Relaxed structures: WMo3Se2Te6

One point defect at a time was put into WMo3Se2Te6: Te-on-Se antisite (site 1 of 2); Mo vacancy (site 1 of 3); Te vacancy (site 3 of 6). The perfect cell has 36 atoms. Its lattice was held, and the atoms relaxed.

WMo3Se2Te6 (P3m1), relaxed in rev-vdW-DF2 (VASP):
{"group": "P3m1", "cell": {"a": 3.474, "c": 27.629}, "sites": [["Mo", "1b", "1/3", "2/3", 0.8681], ["Mo", "1c", "2/3", "1/3", 0.1248], ["Mo", "1c", "2/3", "1/3", 0.6251], ["Se", "1b", "1/3", "2/3", 0.5664], ["Se", "1b", "1/3", "2/3", 0.6839], ["Te", "1b", "1/3", "2/3", 0.0583], ["Te", "1b", "1/3", "2/3", 0.1914], ["Te", "1c", "2/3", "1/3", 0.315], ["Te", "1c", "2/3", "1/3", 0.4488], ["Te", "1c", "2/3", "1/3", 0.8016], ["Te", "1c", "2/3", "1/3", 0.9347], ["W", "1b", "1/3", "2/3", 0.3819]]}

A neutral Te-on-Se antisite (site 1 of 2) in WMo3Se2Te6 (P3m1), 36-atom cell, relaxed in rev-vdW-DF2 (VASP):
{"group": "P31m", "cell": {"a": 6.018, "c": 27.629}, "sites": [["Mo", "1a", 0, 0, 0.1302], ["Mo", "2b", "1/3", "2/3", 0.1297], ["Mo", "3c", 0, 0.3334, 0.8746], ["Mo", "3c", 0, 0.3423, 0.3775], ["Se", "1a", 0, 0, 0.4341], ["Se", "2b", "1/3", "2/3", 0.3183], ["Se", "2b", "1/3", "2/3", 0.4369], ["Te", "1a", 0, 0, 0.3118], ["Te", "1a", 0, 0, 0.8081], ["Te", "1a", 0, 0, 0.9411], ["Te", "2b", "1/3", "2/3", 0.8081], ["Te", "2b", "1/3", "2/3", 0.9411], ["Te", "3c", 0, 0.3327, 0.0633], ["Te", "3c", 0, 0.333, 0.5522], ["Te", "3c", 0, 0.3334, 0.6859], ["Te", "3c", 0, 0.3349, 0.1963], ["W", "1a", 0, 0, 0.6191], ["W", "2b", "1/3", "2/3", 0.619]]}

A neutral Mo vacancy (site 1 of 3) in WMo3Se2Te6 (P3m1), 36-atom cell, spin-polarized, relaxed in rev-vdW-DF2 (VASP):
{"group": "P31m", "cell": {"a": 6.018, "c": 27.629}, "sites": [["Mo", "2b", "1/3", "2/3", 0.1321], ["Mo", "3c", 0, 0.3339, 0.3754], ["Mo", "3c", 0, 0.3341, 0.8745], ["Se", "1a", 0, 0, 0.3169], ["Se", "1a", 0, 0, 0.434], ["Se", "2b", "1/3", "2/3", 0.3165], ["Se", "2b", "1/3", "2/3", 0.4341], ["Te", "1a", 0, 0, 0.8081], ["Te", "1a", 0, 0, 0.9408], ["Te", "2b", "1/3", "2/3", 0.8079], ["Te", "2b", "1/3", "2/3", 0.9413], ["Te", "3c", 0, 0.3156, 0.1979], ["Te", "3c", 0, 0.3167, 0.0661], ["Te", "3c", 0, 0.3333, 0.6849], ["Te", "3c", 0, 0.3333, 0.5512], ["W", "1a", 0, 0, 0.6181], ["W", "2b", "1/3", "2/3", 0.6181]]}

A neutral Te vacancy (site 3 of 6) in WMo3Se2Te6 (P3m1), 36-atom cell, relaxed in rev-vdW-DF2 (VASP):
{"group": "P31m", "cell": {"a": 6.018, "c": 27.629}, "sites": [["Mo", "1a", 0, 0, 0.1328], ["Mo", "2b", "1/3", "2/3", 0.1325], ["Mo", "3c", 0, 0.3333, 0.3751], ["Mo", "3c", 0, 0.3576, 0.8754], ["Se", "1a", 0, 0, 0.3164], ["Se", "1a", 0, 0, 0.4338], ["Se", "2b", "1/3", "2/3", 0.3164], ["Se", "2b", "1/3", "2/3", 0.4338], ["Te", "1a", 0, 0, 0.9349], ["Te", "2b", "1/3", "2/3", 0.8066], ["Te", "2b", "1/3", "2/3", 0.9438], ["Te", "3c", 0, 0.3323, 0.6846], ["Te", "3c", 0, 0.3324, 0.0661], ["Te", "3c", 0, 0.3337, 0.1991], ["Te", "3c", 0, 0.3337, 0.5509], ["W", "1a", 0, 0, 0.6175], ["W", "2b", "1/3", "2/3", 0.6179]]}
